Relaxed structures: PtTe

Superlattices of PtTe and PdTe were built with (0001) interfaces. Each has n planes of Pt and then n of Pd, and n was varied. Each stands free: its atoms and lattice relaxed, so the two kinds of layer share one in-plane lattice. The two pure crystals are given unstrained, in the same structure.

PtTe (P63/mmc), relaxed in SCAN (VASP):
{"group": "P6_3/mmc", "cell": {"a": 4.205, "c": 5.518}, "sites": [["Pt", "2a", 0, 0, 0], ["Te", "2c", "1/3", "2/3", 0.25]]}

PdPtTe2 (P-3m1), 1 + 1 superlattice, relaxed in r2SCAN (VASP):
{"group": "P-3m1", "cell": {"a": 4.195, "c": 5.742}, "sites": [["Pd", "1b", 0, 0, 0.5], ["Pt", "1a", 0, 0, 0], ["Te", "2d", "1/3", "2/3", 0.7597]]}

PdPtTe2 (P-3m1), 1 + 1 superlattice, relaxed in PBEsol (VASP):
{"group": "P-3m1", "cell": {"a": 4.183, "c": 5.604}, "sites": [["Pd", "1b", 0, 0, 0.5], ["Pt", "1a", 0, 0, 0], ["Te", "2d", "1/3", "2/3", 0.7565]]}

PdPtTe2 (P-3m1), 1 + 1 superlattice, relaxed in SCAN (VASP):
{"group": "P-3m1", "cell": {"a": 4.162, "c": 5.651}, "sites": [["Pd", "1b", 0, 0, 0.5], ["Pt", "1a", 0, 0, 0], ["Te", "2d", "1/3", "2/3", 0.7615]]}

PdPtTe2 (P-6m2), 2 + 2 superlattice, relaxed in PBEsol (VASP):
{"group": "P-6m2", "cell": {"a": 4.186, "c": 11.176}, "sites": [["Pd", "2g", 0, 0, 0.1243], ["Pt", "2g", 0, 0, 0.3743], ["Te", "1c", "1/3", "2/3", 0], ["Te", "1d", "1/3", "2/3", 0.5], ["Te", "2i", "2/3", "1/3", 0.2515]]}

PdPtTe2 (P-3m1), 3 + 3 superlattice, relaxed in r2SCAN (VASP):
{"group": "P-3m1", "cell": {"a": 4.201, "c": 17.139}, "sites": [["Pd", "1a", 0, 0, 0], ["Pd", "2c", 0, 0, 0.1663], ["Pt", "1b", 0, 0, 0.5], ["Pt", "2c", 0, 0, 0.3333], ["Te", "2d", "1/3", "2/3", 0.2528], ["Te", "2d", "1/3", "2/3", 0.5837], ["Te", "2d", "1/3", "2/3", 0.917]]}

PdPtTe2 (P-3m1), 3 + 3 superlattice, relaxed in PBEsol (VASP):
{"group": "P-3m1", "cell": {"a": 4.19, "c": 16.733}, "sites": [["Pd", "1a", 0, 0, 0], ["Pd", "2c", 0, 0, 0.166], ["Pt", "1b", 0, 0, 0.5], ["Pt", "2c", 0, 0, 0.3328], ["Te", "2d", "1/3", "2/3", 0.251], ["Te", "2d", "1/3", "2/3", 0.584], ["Te", "2d", "1/3", "2/3", 0.9173]]}

PdPtTe2 (P-6m2), 4 + 4 superlattice, relaxed in r2SCAN (VASP):
{"group": "P-6m2", "cell": {"a": 4.204, "c": 22.82}, "sites": [["Pd", "2g", 0, 0, 0.0626], ["Pd", "2g", 0, 0, 0.1873], ["Pt", "2g", 0, 0, 0.3126], ["Pt", "2g", 0, 0, 0.4378], ["Te", "1e", "2/3", "1/3", 0], ["Te", "1f", "2/3", "1/3", 0.5], ["Te", "2h", "1/3", "2/3", 0.1247], ["Te", "2h", "1/3", "2/3", 0.3749], ["Te", "2i", "2/3", "1/3", 0.2525]]}

PdPtTe2 (P-6m2), 4 + 4 superlattice, relaxed in PBEsol (VASP):
{"group": "P-6m2", "cell": {"a": 4.189, "c": 22.322}, "sites": [["Pd", "2g", 0, 0, 0.0625], ["Pd", "2g", 0, 0, 0.187], ["Pt", "2g", 0, 0, 0.312], ["Pt", "2g", 0, 0, 0.4376], ["Te", "1e", "2/3", "1/3", 0], ["Te", "1f", "2/3", "1/3", 0.5], ["Te", "2h", "1/3", "2/3", 0.1242], ["Te", "2h", "1/3", "2/3", 0.3744], ["Te", "2i", "2/3", "1/3", 0.2511]]}
